Computed properties of W3VS5Se3 (P3m1)

This crystal was derived from Mo3VS5Se3 (P3m1; itself made from MoS2 by substitution) by replacing Mo by W.

How was it computed?
The geometry is from PBE+D3(BJ) (GPAW, 550 eV cutoff) under symmetry constraints.

Computing times, on virtual CPUs of a shared server
Method | k-points | One run
PBE+D3(BJ) (GPAW) | 12×12×2 | 4.2 min on 8 CPUs
One run is the wall time to compute the 12-atom cell from scratch, at fixed geometry with those k-points, plus any analysis of its bands, orbitals and charges, which differs between methods.

The density of states is a broadened average over interpolated bands, and can be 20% or more from the value at the Fermi level itself. The formation energy's elemental references include the S8 molecule. The spins were started parallel, and another order may lie lower.

Where are the atoms?
Trigonal, P3m1 (No. 156), with a = 3.199 Å, c = 24.492 Å
S 1b (1/3, 2/3, 0.3141), 1b (1/3, 2/3, 0.4415), 1a (0, 0, 0.0595), 1b (1/3, 2/3, 0.9425), 1a (0, 0, 0.5587)
V 1b (1/3, 2/3, 0.6170)
Se 1a (0, 0, 0.1930), 1b (1/3, 2/3, 0.8090), 1a (0, 0, 0.6848)
W 1b (1/3, 2/3, 0.1225), 1a (0, 0, 0.3778), 1a (0, 0, 0.8796)

What does the calculation predict?
Property | PBE+D3(BJ)
Formation energy (eV/atom) | −0.829
Spin moment per atom (μB) | 0.07
Volume per atom (Å³) | 18.08
Density of states within 0.4 eV of E_F (states/eV per atom) | 0.15

It has no band gap in PBE+D3(BJ), and the states at the Fermi level are mainly V d.